Relaxed structures: Zr3O

The outermost plane of Zr on both faces of a (11-20) film of Zr3O was replaced by Ti, Sn or Hf. The film has 32 atoms in its cell. They relaxed, at the in-plane lattice that an earlier step gave it.

A (11-20) film of Zr3O, about 11 Å thick, relaxed in PBEsol:
32
Lattice="5.1554 0 0 0 9.6734 0 0 0 23.2739" pbc="T T F"
Zr 2.578 0 6.739
Zr 2.387 3.277 6.768
Zr 2.768 6.396 6.768
O 3.772 1.656 7.38
O 1.383 8.017 7.38
Zr 0 0 8.127
Zr 5.098 3.139 8.382
Zr 0.057 6.534 8.382
Zr 2.541 1.634 9.311
Zr 2.578 4.837 9.336
Zr 2.615 8.04 9.311
O 1.251 3.21 10.246
O 3.904 6.464 10.246
Zr 0 4.837 11.089
Zr 5.097 1.642 11.163
Zr 0.059 8.031 11.163
Zr 2.519 3.195 12.111
Zr 2.636 6.479 12.111
Zr 2.578 0 12.184
O 3.829 1.627 13.028
O 1.327 8.046 13.028
Zr 0 0 13.938
Zr 5.119 3.203 13.963
Zr 0.037 6.47 13.963
Zr 2.521 1.698 14.892
Zr 2.635 7.976 14.892
Zr 2.578 4.837 15.147
O 1.195 3.181 15.894
O 3.961 6.493 15.894
Zr 4.965 1.559 16.506
Zr 0 4.837 16.535
Zr 0.19 8.114 16.506

A (11-20) film of Zr3O, about 11 Å thick, relaxed in r2SCAN:
32
Lattice="5.1554 0 0 0 9.6734 0 0 0 23.2739" pbc="T T F"
Zr 2.578 0 6.643
Zr 2.327 3.343 6.663
Zr 2.829 6.33 6.663
O 3.721 1.683 7.299
O 1.435 7.99 7.299
Zr 0 0 8.029
Zr 5.076 3.161 8.32
Zr 0.079 6.512 8.32
Zr 2.526 1.636 9.244
Zr 2.63 8.037 9.244
Zr 2.578 4.837 9.326
O 1.24 3.197 10.223
O 3.915 6.476 10.223
Zr 5.068 1.643 11.139
Zr 0 4.837 11.081
Zr 0.087 8.031 11.139
Zr 2.49 3.194 12.135
Zr 2.665 6.479 12.135
Zr 2.578 0 12.193
O 3.818 1.64 13.051
O 1.337 8.034 13.051
Zr 0 0 13.948
Zr 5.103 3.201 14.03
Zr 0.052 6.473 14.03
Zr 2.498 1.676 14.954
Zr 2.657 7.998 14.954
Zr 2.578 4.837 15.245
O 1.143 3.153 15.975
O 4.012 6.52 15.975
Zr 4.904 1.494 16.611
Zr 0 4.837 16.631
Zr 0.251 8.18 16.611

A (11-20) film of Zr3O, about 11 Å thick, with Ti for the outermost Zr, spin-polarized, relaxed in PBEsol:
32
Lattice="5.1554 0 0 0 9.6734 0 0 0 22.7969" pbc="T T F"
Ti 2.578 0 6.709
Ti 2.514 3.18 6.693
Ti 2.641 6.493 6.693
O 3.755 1.587 7.138
O 1.4 8.086 7.138
Zr 0 0 7.911
Zr 5.121 3.12 8.124
Zr 0.035 6.554 8.124
Zr 2.558 1.629 9.096
Zr 2.578 4.837 9.069
Zr 2.598 8.045 9.096
O 1.26 3.208 9.999
O 3.895 6.466 9.999
Zr 0 4.837 10.82
Zr 5.113 1.635 10.935
Zr 0.042 8.039 10.935
Zr 2.535 3.202 11.862
Zr 2.62 6.471 11.862
Zr 2.578 0 11.977
O 3.838 1.629 12.798
O 1.318 8.045 12.798
Zr 0 0 13.728
Zr 5.136 3.208 13.701
Zr 0.02 6.465 13.701
Zr 2.543 1.717 14.673
Zr 2.612 7.957 14.673
Zr 2.578 4.837 14.886
O 1.177 3.249 15.659
O 3.978 6.424 15.659
Ti 5.092 1.657 16.104
Ti 0 4.837 16.088
Ti 0.063 8.017 16.104

A (11-20) film of Zr3O, about 11 Å thick, with Ti for the outermost Zr, spin-polarized, relaxed in r2SCAN (doubtful):
32
Lattice="5.1554 0 0 0 9.6734 0 0 0 22.7969" pbc="T T F"
Ti 2.578 0 6.575
Ti 2.551 3.232 6.558
Ti 2.604 6.441 6.558
O 3.776 1.591 7.084
O 1.38 8.083 7.084
Zr 0 0 7.875
Zr 5.131 3.157 8.065
Zr 0.024 6.517 8.065
Zr 2.565 1.63 9.025
Zr 2.578 4.837 9.05
Zr 2.591 8.043 9.025
O 1.263 3.196 9.969
O 3.892 6.478 9.969
Zr 0 4.837 10.812
Zr 5.105 1.629 10.916
Zr 0.05 8.044 10.916
Zr 2.527 3.207 11.881
Zr 2.628 6.466 11.881
Zr 2.578 0 11.985
O 3.841 1.641 12.828
O 1.314 8.032 12.828
Zr 0 0 13.747
Zr 5.142 3.206 13.772
Zr 0.013 6.467 13.772
Zr 2.553 1.68 14.732
Zr 2.602 7.993 14.732
Zr 2.578 4.837 14.922
O 1.198 3.246 15.713
O 3.958 6.427 15.713
Ti 5.129 1.605 16.239
Ti 0 4.837 16.222
Ti 0.027 8.069 16.239

A (11-20) film of Zr3O, about 11 Å thick, with Sn for the outermost Zr, relaxed in PBEsol:
32
Lattice="5.1554 0 0 0 9.6734 0 0 0 22.7969" pbc="T T F"
Sn 1.579 3.902 6.265
Sn 3.576 5.771 6.265
Sn 2.578 0 6.356
O 3.962 1.606 7.464
O 1.193 8.068 7.464
Zr 0 0 8.127
Zr 4.963 3.191 8.281
Zr 0.192 6.482 8.281
Zr 2.438 1.686 8.962
Zr 2.718 7.988 8.962
Zr 2.578 4.837 9.142
O 1.223 3.256 10.006
O 3.932 6.418 10.006
Zr 0.037 1.661 11.034
Zr 0 4.837 11.036
Zr 5.118 8.013 11.034
Zr 2.578 0 11.761
Zr 2.615 3.176 11.763
Zr 2.54 6.497 11.763
O 3.801 1.581 12.791
O 1.355 8.092 12.791
Zr 0 0 13.654
Zr 5.015 3.151 13.835
Zr 0.14 6.522 13.835
Zr 2.386 1.645 14.515
Zr 2.77 8.028 14.515
Zr 2.578 4.837 14.669
O 1.384 3.231 15.332
O 3.771 6.442 15.332
Sn 0 4.837 16.441
Sn 4.157 0.935 16.532
Sn 0.999 8.739 16.532

A (11-20) film of Zr3O, about 11 Å thick, with Sn for the outermost Zr, relaxed in r2SCAN:
32
Lattice="5.1554 0 0 0 9.6734 0 0 0 22.7969" pbc="T T F"
Sn 1.573 3.911 6.153
Sn 3.582 5.762 6.153
Sn 2.578 0 6.278
O 3.952 1.619 7.389
O 1.204 8.054 7.389
Zr 0 0 8.023
Zr 4.988 3.184 8.206
Zr 0.168 6.489 8.206
Zr 2.464 1.665 8.935
Zr 2.691 8.009 8.935
Zr 2.578 4.837 9.088
O 1.238 3.241 9.98
O 3.917 6.433 9.98
Zr 0.03 1.645 11.011
Zr 0 4.837 10.969
Zr 5.125 8.029 11.011
Zr 2.578 0 11.828
Zr 2.608 3.192 11.786
Zr 2.548 6.482 11.786
O 3.816 1.596 12.817
O 1.34 8.077 12.817
Zr 0 0 13.709
Zr 5.042 3.172 13.861
Zr 0.113 6.501 13.861
Zr 2.41 1.652 14.591
Zr 2.745 8.021 14.591
Zr 2.578 4.837 14.774
O 1.374 3.217 15.407
O 3.781 6.456 15.407
Sn 0 4.837 16.519
Sn 4.151 0.926 16.644
Sn 1.005 8.748 16.644

A (11-20) film of Zr3O, about 11 Å thick, with Hf for the outermost Zr, relaxed in PBEsol:
32
Lattice="5.1554 0 0 0 9.6734 0 0 0 22.7969" pbc="T T F"
Hf 2.578 0 6.529
Hf 2.392 3.274 6.556
Hf 2.763 6.399 6.556
O 3.748 1.657 7.109
O 1.408 8.017 7.109
Zr 0 0 7.911
Zr 5.103 3.14 8.137
Zr 0.053 6.534 8.137
Zr 2.544 1.632 9.083
Zr 2.578 4.837 9.08
Zr 2.612 8.041 9.083
O 1.252 3.208 10.008
O 3.904 6.465 10.008
Zr 0 4.837 10.839
Zr 5.094 1.64 10.923
Zr 0.062 8.034 10.923
Zr 2.516 3.197 11.874
Zr 2.639 6.476 11.874
Zr 2.578 0 11.958
O 3.829 1.628 12.789
O 1.326 8.045 12.789
Zr 0 0 13.717
Zr 5.121 3.204 13.714
Zr 0.034 6.469 13.714
Zr 2.525 1.697 14.66
Zr 2.63 7.976 14.66
Zr 2.578 4.837 14.886
O 1.17 3.18 15.688
O 3.985 6.494 15.688
Hf 4.97 1.563 16.241
Hf 0.186 8.111 16.241
Hf 0 4.837 16.268

A (11-20) film of Zr3O, about 11 Å thick, with Hf for the outermost Zr, relaxed in r2SCAN:
32
Lattice="5.1554 0 0 0 9.6734 0 0 0 22.7969" pbc="T T F"
Hf 2.578 0 6.437
Hf 2.35 3.304 6.463
Hf 2.806 6.369 6.463
O 3.701 1.682 7.019
O 1.455 7.992 7.019
Zr 0 0 7.814
Zr 5.086 3.161 8.076
Zr 0.07 6.512 8.076
Zr 2.533 1.631 9.024
Zr 2.622 8.042 9.024
Zr 2.578 4.837 9.057
O 1.242 3.195 9.985
O 3.913 6.479 9.985
Zr 0 4.837 10.826
Zr 5.069 1.638 10.901
Zr 0.086 8.035 10.901
Zr 2.491 3.198 11.896
Zr 2.664 6.475 11.896
Zr 2.578 0 11.971
O 3.82 1.642 12.812
O 1.336 8.031 12.812
Zr 0 0 13.74
Zr 5.111 3.205 13.773
Zr 0.045 6.468 13.773
Zr 2.508 1.675 14.721
Zr 2.647 7.998 14.721
Zr 2.578 4.837 14.983
O 1.123 3.155 15.778
O 4.032 6.519 15.778
Hf 4.927 1.532 16.333
Hf 0.228 8.141 16.333
Hf 0 4.837 16.36
